Relaxed structures: SnGe3Si2N8

In SnGe3Si2N8, one Ge atom in 6 (site 2 of 3) was replaced by Al or Ga. All runs used one cell of 28 atoms, in which the atoms and the lattice relaxed.

SnGe3Si2N8 (Pm), relaxed in PBE (VASP):
{"group": "Pm", "cell": {"a": 7.949, "b": 3.102, "c": 8.061, "beta": 117.95}, "sites": [["Ge", "1a", 0.1555, 0, 0.7546], ["Ge", "1a", 0.2475, 0, 0.4273], ["Ge", "1b", 0.8388, 0.5, 0.227], ["N", "1a", 0.2706, 0, 0.0084], ["N", "1a", 0.3468, 0, 0.6856], ["N", "1a", 0.702, 0, 0.6704], ["N", "1a", 0.9821, 0, 0.2884], ["N", "1b", 0.0102, 0.5, 0.6773], ["N", "1b", 0.3311, 0.5, 0.3729], ["N", "1b", 0.6624, 0.5, 0.9608], ["N", "1b", 0.6879, 0.5, 0.3474], ["Si", "1a", 0.5958, 0, 0.824], ["Si", "1b", 0.7625, 0.5, 0.5906], ["Sn", "1b", 0.4068, 0.5, 0.1653]]}

Al substituting for Ge (site 2 of 3) in SnGe3Si2N8 (Pm), 1 in 6, spin-polarized, relaxed in PBE (VASP):
28
Lattice="-6.2059 0 0 0 7.942 -0.0344 3.103 3.799 -7.1769" pbc="T T T"
N -1.552 6.281 -6.885
N 1.552 6.281 -6.885
Si -3.103 6.311 -5.925
Si 0 6.322 -5.924
Ge -3.103 9.562 -5.45
Ge 0 9.554 -5.464
N 0 7.782 -4.967
N -3.103 7.78 -4.93
N -1.552 10.43 -4.909
N 1.552 10.43 -4.909
N -3.103 4.903 -4.802
N 0 4.904 -4.8
Si -1.551 4.12 -4.233
Si 1.551 4.12 -4.233
Ge -3.103 7.603 -3.069
Al 0 7.636 -3.113
N -4.658 6.771 -2.708
N -1.548 6.771 -2.708
N -4.647 3.81 -2.494
N -1.559 3.81 -2.494
N -3.103 1.276 -2.088
N 0 1.27 -2.085
Ge -4.67 2.147 -1.616
Ge -1.536 2.147 -1.616
Sn -4.646 5.408 -1.243
Sn -1.56 5.408 -1.243
N 0 5.682 -0.074
N -3.103 5.855 -0.092

Ga substituting for Ge (site 2 of 3) in SnGe3Si2N8 (Pm), 1 in 6, spin-polarized, relaxed in PBE (VASP):
28
Lattice="-6.2176 0 0 0 7.9148 -0.0109 3.1088 3.7651 -7.1872" pbc="T T T"
N -1.554 6.243 -6.888
N 1.554 6.243 -6.888
Si -3.109 6.274 -5.926
Si 0 6.279 -5.931
Ge 0 9.547 -5.465
Ge -3.109 9.541 -5.442
N 0 7.763 -5.018
N -3.109 7.751 -4.941
N -1.555 10.392 -4.873
N 1.555 10.392 -4.873
N -3.109 4.873 -4.802
N 0 4.878 -4.794
Si -1.555 4.112 -4.208
Si 1.555 4.112 -4.208
Ge -3.109 7.551 -3.08
Ga 0 7.582 -3.116
N -4.635 6.653 -2.751
N -1.583 6.653 -2.751
N -4.654 3.778 -2.472
N -1.564 3.778 -2.472
N -3.109 1.225 -2.069
N 0 1.248 -2.032
Ge -4.672 2.118 -1.603
Ge -1.546 2.118 -1.603
Sn -4.652 5.369 -1.206
Sn -1.566 5.369 -1.206
N 0 5.758 -0.065
N -3.109 5.92 -0.086
